Relaxed structures: GeSi5N8

A uniaxial stress strained GeSi5N8 along [100]. Positive strain is tensile. Indices refer to the conventional cell of the ordered crystal (Pm). On the hexagonal axes of the simpler crystal in which Si and Ge aren't told apart, [100] is of the type <11-20>. The atoms and the rest of the lattice relaxed, so that the only stress is the imposed one.

GeSi5N8 (Pm), -2% uniaxial strain along [100], relaxed in PBE (VASP):
{"group": "Pm", "cell": {"a": 7.563, "b": 2.962, "c": 7.753, "beta": 119.08}, "sites": [["Ge", "1a", 0.229, 0, 0.8286], ["N", "1a", 0.3336, 0, 0.3053], ["N", "1a", 0.339, 0, 0.6636], ["N", "1a", 0.7039, 0, 0.03], ["N", "1a", 0.9565, 0, 0.6515], ["N", "1b", 0.0322, 0.5, 0.332], ["N", "1b", 0.2949, 0.5, 0.9826], ["N", "1b", 0.6646, 0.5, 0.3287], ["N", "1b", 0.6753, 0.5, 0.7037], ["Si", "1a", 0.1756, 0, 0.4099], ["Si", "1a", 0.6009, 0, 0.7712], ["Si", "1b", 0.4055, 0.5, 0.2366], ["Si", "1b", 0.7701, 0.5, 0.1728], ["Si", "1b", 0.819, 0.5, 0.5834]]}

GeSi5N8 (Pm), -1% uniaxial strain along [100], relaxed in PBE (VASP):
{"group": "Pm", "cell": {"a": 7.64, "b": 2.958, "c": 7.747, "beta": 119.43}, "sites": [["Ge", "1a", 0.2298, 0, 0.8276], ["N", "1a", 0.3341, 0, 0.3048], ["N", "1a", 0.3381, 0, 0.662], ["N", "1a", 0.702, 0, 0.03], ["N", "1a", 0.957, 0, 0.6553], ["N", "1b", 0.0315, 0.5, 0.3298], ["N", "1b", 0.2981, 0.5, 0.9825], ["N", "1b", 0.6655, 0.5, 0.3303], ["N", "1b", 0.6735, 0.5, 0.7031], ["Si", "1a", 0.1753, 0, 0.407], ["Si", "1a", 0.5987, 0, 0.7702], ["Si", "1b", 0.4076, 0.5, 0.2374], ["Si", "1b", 0.7694, 0.5, 0.1735], ["Si", "1b", 0.8194, 0.5, 0.5864]]}

GeSi5N8 (Pm), +1% uniaxial strain along [100], relaxed in PBE (VASP):
{"group": "Pm", "cell": {"a": 7.737, "b": 2.952, "c": 7.749, "beta": 119.56}, "sites": [["Ge", "1a", 0.4055, 0, 0.2309], ["N", "1a", 0.0312, 0, 0.3348], ["N", "1a", 0.2954, 0, 0.9578], ["N", "1a", 0.6685, 0, 0.6989], ["N", "1a", 0.6776, 0, 0.3367], ["N", "1b", 0.3217, 0.5, 0.3037], ["N", "1b", 0.3338, 0.5, 0.667], ["N", "1b", 0.7046, 0.5, 0.0303], ["N", "1b", 0.9684, 0.5, 0.6706], ["Si", "1a", 0.7733, 0, 0.1747], ["Si", "1a", 0.8264, 0, 0.5949], ["Si", "1b", 0.1726, 0.5, 0.4113], ["Si", "1b", 0.2278, 0.5, 0.8201], ["Si", "1b", 0.5933, 0.5, 0.7684]]}

GeSi5N8 (Pm), +2% uniaxial strain along [100], relaxed in PBE (VASP):
{"group": "Pm", "cell": {"a": 7.732, "b": 2.949, "c": 7.743, "beta": 118.85}, "sites": [["Ge", "1a", 0.407, 0, 0.2313], ["N", "1a", 0.032, 0, 0.335], ["N", "1a", 0.2924, 0, 0.9583], ["N", "1a", 0.6669, 0, 0.6976], ["N", "1a", 0.6784, 0, 0.3362], ["N", "1b", 0.3245, 0.5, 0.3061], ["N", "1b", 0.333, 0.5, 0.6676], ["N", "1b", 0.706, 0.5, 0.0297], ["N", "1b", 0.9675, 0.5, 0.6695], ["Si", "1a", 0.7757, 0, 0.1744], ["Si", "1a", 0.8255, 0, 0.5932], ["Si", "1b", 0.1736, 0.5, 0.4129], ["Si", "1b", 0.2254, 0.5, 0.8204], ["Si", "1b", 0.5921, 0.5, 0.768]]}

GeSi5N8 (Pm), +2% uniaxial strain along [100], other dimensions held, relaxed in PBE (VASP):
{"group": "Pm", "cell": {"a": 7.779, "b": 2.956, "c": 7.792, "beta": 119.27}, "sites": [["Ge", "1a", 0.4061, 0, 0.2303], ["N", "1a", 0.032, 0, 0.3349], ["N", "1a", 0.2936, 0, 0.9573], ["N", "1a", 0.6679, 0, 0.699], ["N", "1a", 0.678, 0, 0.3366], ["N", "1b", 0.3232, 0.5, 0.3045], ["N", "1b", 0.3334, 0.5, 0.6671], ["N", "1b", 0.7053, 0.5, 0.0306], ["N", "1b", 0.9675, 0.5, 0.6698], ["Si", "1a", 0.7749, 0, 0.1755], ["Si", "1a", 0.8253, 0, 0.5941], ["Si", "1b", 0.1739, 0.5, 0.4119], ["Si", "1b", 0.2261, 0.5, 0.8193], ["Si", "1b", 0.5928, 0.5, 0.7691]]}
